Relaxed structures: MnFePt2Ni12

In MnFePt2Ni12, one Ni atom in 24 (next to 2 Mn, 8 Ni and 2 Pt) was replaced by Al, Zn or Ag. All runs used one cell of 32 atoms, in which the atoms and the lattice relaxed.

MnFePt2Ni12 (P4/mmm), spin-polarized, relaxed in r2SCAN:
{"group": "P4/mmm", "cell": {"a": 5.074, "c": 7.138}, "sites": [["Fe", "1b", 0, 0, 0.5], ["Mn", "1a", 0, 0, 0], ["Ni", "2e", 0, 0.5, 0.5], ["Ni", "2f", 0, 0.5, 0], ["Ni", "8r", 0.2453, 0.2453, 0.253], ["Pt", "1c", 0.5, 0.5, 0], ["Pt", "1d", 0.5, 0.5, 0.5]]}

Al substituting for Ni (next to 2 Mn, 8 Ni and 2 Pt) in MnFePt2Ni12 (P4/mmm), 1 in 24, spin-polarized, relaxed in r2SCAN:
{"group": "Fmmm", "cell": {"a": 10.155, "b": 10.213, "c": 14.278}, "sites": [["Al", "4a", 0, 0, 0], ["Fe", "8c", 0, 0.25, 0.25], ["Mn", "8h", 0, 0.2444, 0.5], ["Ni", "4b", 0, 0, 0.5], ["Ni", "8e", 0.25, 0.25, 0], ["Ni", "8f", 0.25, 0.25, 0.25], ["Ni", "8i", 0, 0, 0.2496], ["Ni", "32p", 0.1229, 0.127, 0.3725], ["Ni", "32p", 0.1235, 0.1296, 0.1267], ["Pt", "8d", 0.25, 0, 0.25], ["Pt", "8g", 0.2493, 0, 0.5]]}

Al substituting for Ni (next to 2 Mn, 8 Ni and 2 Pt) in MnFePt2Ni12 (P4/mmm), 1 in 24, spin-polarized, relaxed in PBEsol:
{"group": "Fmmm", "cell": {"a": 10.093, "b": 10.13, "c": 14.146}, "sites": [["Al", "4a", 0, 0, 0], ["Fe", "8c", 0, 0.25, 0.25], ["Mn", "8h", 0, 0.2443, 0.5], ["Ni", "4b", 0, 0, 0.5], ["Ni", "8e", 0.25, 0.25, 0], ["Ni", "8f", 0.25, 0.25, 0.25], ["Ni", "8i", 0, 0, 0.2494], ["Ni", "32p", 0.1221, 0.1277, 0.3734], ["Ni", "32p", 0.1227, 0.1299, 0.1263], ["Pt", "8d", 0.25, 0, 0.25], ["Pt", "8g", 0.2496, 0, 0.5]]}

Zn substituting for Ni (next to 2 Mn, 8 Ni and 2 Pt) in MnFePt2Ni12 (P4/mmm), 1 in 24, spin-polarized, relaxed in r2SCAN:
{"group": "Fmmm", "cell": {"a": 10.156, "b": 10.204, "c": 14.287}, "sites": [["Fe", "8c", 0, 0.25, 0.25], ["Mn", "8h", 0, 0.246, 0.5], ["Ni", "4b", 0, 0, 0.5], ["Ni", "8e", 0.25, 0.25, 0], ["Ni", "8f", 0.25, 0.25, 0.25], ["Ni", "8i", 0, 0, 0.2495], ["Ni", "32p", 0.1229, 0.1271, 0.3725], ["Ni", "32p", 0.1243, 0.1298, 0.1271], ["Pt", "8d", 0.25, 0, 0.25], ["Pt", "8g", 0.2478, 0, 0.5], ["Zn", "4a", 0, 0, 0]]}

Zn substituting for Ni (next to 2 Mn, 8 Ni and 2 Pt) in MnFePt2Ni12 (P4/mmm), 1 in 24, spin-polarized, relaxed in PBEsol:
{"group": "Fmmm", "cell": {"a": 10.096, "b": 10.125, "c": 14.15}, "sites": [["Fe", "8c", 0, 0.25, 0.25], ["Mn", "8h", 0, 0.2458, 0.5], ["Ni", "4b", 0, 0, 0.5], ["Ni", "8e", 0.25, 0.25, 0], ["Ni", "8f", 0.25, 0.25, 0.25], ["Ni", "8i", 0, 0, 0.2493], ["Ni", "32p", 0.1221, 0.1279, 0.3733], ["Ni", "32p", 0.1233, 0.1298, 0.1265], ["Pt", "8d", 0.25, 0, 0.25], ["Pt", "8g", 0.248, 0, 0.5], ["Zn", "4a", 0, 0, 0]]}

Ag substituting for Ni (next to 2 Mn, 8 Ni and 2 Pt) in MnFePt2Ni12 (P4/mmm), 1 in 24, spin-polarized, relaxed in r2SCAN:
{"group": "Fmmm", "cell": {"a": 10.231, "b": 10.252, "c": 14.287}, "sites": [["Ag", "4a", 0, 0, 0], ["Fe", "8c", 0, 0.25, 0.25], ["Mn", "8h", 0, 0.2431, 0.5], ["Ni", "4b", 0, 0, 0.5], ["Ni", "8e", 0.25, 0.25, 0], ["Ni", "8f", 0.25, 0.25, 0.25], ["Ni", "8i", 0, 0, 0.2484], ["Ni", "32p", 0.1225, 0.1269, 0.3718], ["Ni", "32p", 0.1268, 0.1322, 0.1285], ["Pt", "8d", 0.25, 0, 0.25], ["Pt", "8g", 0.242, 0, 0.5]]}

Ag substituting for Ni (next to 2 Mn, 8 Ni and 2 Pt) in MnFePt2Ni12 (P4/mmm), 1 in 24, spin-polarized, relaxed in PBEsol:
{"group": "Fmmm", "cell": {"a": 10.161, "b": 10.175, "c": 14.157}, "sites": [["Ag", "4a", 0, 0, 0], ["Fe", "8c", 0, 0.25, 0.25], ["Mn", "8h", 0, 0.2427, 0.5], ["Ni", "4b", 0, 0, 0.5], ["Ni", "8e", 0.25, 0.25, 0], ["Ni", "8f", 0.25, 0.25, 0.25], ["Ni", "8i", 0, 0, 0.248], ["Ni", "32p", 0.1216, 0.1275, 0.3725], ["Ni", "32p", 0.1259, 0.1322, 0.1279], ["Pt", "8d", 0.25, 0, 0.25], ["Pt", "8g", 0.2427, 0, 0.5]]}
